Hexagonal TaMo3S6Te2 from first principles

The starting structure is that of MoS2 (P6_3/mmc), with 1/4 of the S replaced by Te and 1/4 of the Mo replaced by Ta in one ordered arrangement.

Method
VASP relaxed the cell in PBE+D3(BJ), with PBE PAW potentials (S, Mo_sv, Te, Ta_pv), a 450 eV cutoff, Gaussian smearing of 0.1 eV.

Computing times, on virtual CPUs of a shared server
Method | k-points | One run
PBE+D3(BJ) (VASP) | 11×11×1 | 3 min on 2 CPUs
r2SCAN+rVV10 (VASP) | 11×11×1 | 20 min on 4 CPUs
One run is the wall time to compute the 12-atom cell from scratch, at fixed geometry with those k-points, plus any analysis of its bands, orbitals and charges, which differs between methods.

The density of states is a broadened average over interpolated bands, and can be 20% or more from the value at the Fermi level itself. The formation energy's elemental references include the S8 molecule.

Structure
The crystal is hexagonal, P-6m2 (No. 187), with a = 3.262 Å, c = 24.928 Å. Its sites are S 2h (1/3, 2/3, 0.1785), 2i (2/3, 1/3, 0.0633), 2h (1/3, 2/3, 0.3012); Mo 2i (2/3, 1/3, 0.2399), 1d (1/3, 2/3, 1/2); Te 2i (2/3, 1/3, 0.4228); Ta 1c (1/3, 2/3, 0).

Properties
Property | PBE+D3(BJ)
Formation energy (eV/atom) | −0.818
Volume per atom (Å³) | 19.15
Density of states within 0.4 eV of E_F (states/eV per atom) | 0.23

It has no band gap in PBE+D3(BJ).